Relaxed structures: Ba8Rh3Ag

One point defect at a time was put into Ba8Rh3Ag: Rh vacancy; Ba vacancy (next to 3 Rh); Ba vacancy (next to 1 Ag and 2 Rh). The perfect cell has 24 atoms. Its lattice was held, and the atoms relaxed.

Ba8Rh3Ag (R-3m), relaxed in r2SCAN:
{"group": "R-3m", "cell": {"a": 9.228, "c": 21.813}, "sites": [["Ag", "3b", 0, 0, 0.5], ["Ba", "6c", 0, 0, 0.2425], ["Ba", "18h", 0.0234, 0.5117, 0.7585], ["Rh", "9d", 0, 0.5, 0.5]]}

Ba8Rh3Ag (R-3m), relaxed in PBEsol:
{"group": "R-3m", "cell": {"a": 9.009, "c": 21.141}, "sites": [["Ag", "3b", 0, 0, 0.5], ["Ba", "6c", 0, 0, 0.244], ["Ba", "18h", 0.0216, 0.5108, 0.7567], ["Rh", "9d", 0, 0.5, 0.5]]}

A neutral Rh vacancy in Ba8Rh3Ag (R-3m), 24-atom cell, relaxed in r2SCAN:
{"group": "C2/m", "cell": {"a": 15.983, "b": 9.228, "c": 15.487, "beta": 110.12}, "sites": [["Ag", "2b", 0, 0.5, 0], ["Ag", "2c", 0, 0, 0.5], ["Ba", "4i", 0.1299, 0.5, 0.3864], ["Ba", "4i", 0.1358, 0, 0.8833], ["Ba", "4i", 0.1369, 0.5, 0.8839], ["Ba", "4i", 0.1406, 0, 0.3871], ["Ba", "8j", 0.1262, 0.2668, 0.6116], ["Ba", "8j", 0.1352, 0.2469, 0.1178], ["Rh", "2d", 0, 0.5, 0.5], ["Rh", "4e", 0.25, 0.25, 0], ["Rh", "4f", 0.25, 0.25, 0.5]]}

A neutral Rh vacancy in Ba8Rh3Ag (R-3m), 24-atom cell, relaxed in PBEsol:
{"group": "C2/m", "cell": {"a": 15.604, "b": 9.009, "c": 15.023, "beta": 110.26}, "sites": [["Ag", "2b", 0, 0.5, 0], ["Ag", "2c", 0, 0, 0.5], ["Ba", "4i", 0.1287, 0.5, 0.3842], ["Ba", "4i", 0.1345, 0, 0.8813], ["Ba", "4i", 0.1356, 0.5, 0.8817], ["Ba", "4i", 0.1391, 0, 0.385], ["Ba", "8j", 0.1266, 0.2658, 0.6144], ["Ba", "8j", 0.1344, 0.2461, 0.1195], ["Rh", "2d", 0, 0.5, 0.5], ["Rh", "4e", 0.25, 0.25, 0], ["Rh", "4f", 0.25, 0.25, 0.5]]}

A neutral Ba vacancy (next to 3 Rh) in Ba8Rh3Ag (R-3m), 24-atom cell, relaxed in r2SCAN:
{"group": "R3m", "cell": {"a": 9.228, "c": 43.626}, "sites": [["Ag", "3a", 0, 0, 0.2486], ["Ag", "3a", 0, 0, 0.7465], ["Ba", "3a", 0, 0, 0.1199], ["Ba", "3a", 0, 0, 0.3771], ["Ba", "3a", 0, 0, 0.627], ["Ba", "9b", 0.0222, 0.5111, 0.1191], ["Ba", "9b", 0.0326, 0.5163, 0.6174], ["Ba", "9b", 0.1801, 0.3601, 0.7109], ["Ba", "9b", 0.182, 0.364, 0.2145], ["Rh", "9b", 0.0174, 0.5087, 0.2571], ["Rh", "9b", 0.1668, 0.3335, 0.082]]}

A neutral Ba vacancy (next to 3 Rh) in Ba8Rh3Ag (R-3m), 24-atom cell, relaxed in PBEsol:
{"group": "R3m", "cell": {"a": 9.009, "c": 42.281}, "sites": [["Ag", "3a", 0, 0, 0.2482], ["Ag", "3a", 0, 0, 0.7473], ["Ba", "3a", 0, 0, 0.1213], ["Ba", "3a", 0, 0, 0.377], ["Ba", "3a", 0, 0, 0.6265], ["Ba", "9b", 0.0194, 0.5097, 0.1209], ["Ba", "9b", 0.0288, 0.5144, 0.6185], ["Ba", "9b", 0.1792, 0.3583, 0.7105], ["Ba", "9b", 0.1808, 0.3617, 0.2129], ["Rh", "9b", 0.0156, 0.5078, 0.2549], ["Rh", "9b", 0.1668, 0.3336, 0.0828]]}

A neutral Ba vacancy (next to 1 Ag and 2 Rh) in Ba8Rh3Ag (R-3m), 24-atom cell, relaxed in r2SCAN:
23
Lattice="-9.2278 0 0 -4.6139 -7.9915 0 0 5.3277 14.5418" pbc="T T T"
Ba -4.406 -5.594 2.108
Ba -9.039 -5.436 2.108
Ba -1.972 -1.379 2.108
Ba -6.917 -1.334 2.126
Rh -2.119 1.223 3.73
Rh -9.063 -2.778 3.811
Ag -4.478 -2.742 3.81
Rh -6.74 1.246 3.811
Ba -11.216 -4.18 5.352
Ba -9.039 -0.109 5.4
Ba -6.89 -4.27 5.46
Ba -4.361 0.111 5.46
Ba -9.094 -2.986 9.254
Ba -4.599 -2.672 9.253
Ba -6.575 1.377 9.254
Ag -2.918 1.684 9.752
Rh -11.46 -4.039 10.712
Rh -4.592 -0.04 11.04
Rh -2.262 3.997 11.04
Ba -11.561 -1.314 12.262
Ba -9.257 2.678 12.262
Ba -6.644 -1.492 12.554
Ba -4.601 2.656 12.602

A neutral Ba vacancy (next to 1 Ag and 2 Rh) in Ba8Rh3Ag (R-3m), 24-atom cell, relaxed in PBEsol:
23
Lattice="-9.0091 0 0 -4.5045 -7.8021 0 0 5.2014 14.0937" pbc="T T T"
Ba -4.298 -5.448 2.017
Ba -8.811 -5.316 2.014
Ba -1.935 -1.356 2.017
Ba -6.739 -1.311 2.018
Rh -2.055 1.187 3.62
Rh -8.827 -2.721 3.69
Ag -4.38 -2.673 3.717
Rh -6.562 1.203 3.69
Ba -10.949 -4.082 5.23
Ba -8.822 -0.108 5.269
Ba -6.709 -4.181 5.36
Ba -4.238 0.099 5.36
Ba -8.898 -2.873 8.933
Ba -4.487 -2.611 8.927
Ba -6.465 1.34 8.933
Ag -2.862 1.652 9.356
Rh -11.203 -3.935 10.457
Rh -4.508 -0.048 10.653
Rh -2.212 3.928 10.653
Ba -11.273 -1.284 11.93
Ba -9.029 2.602 11.93
Ba -6.509 -1.443 12.174
Ba -4.481 2.587 12.226
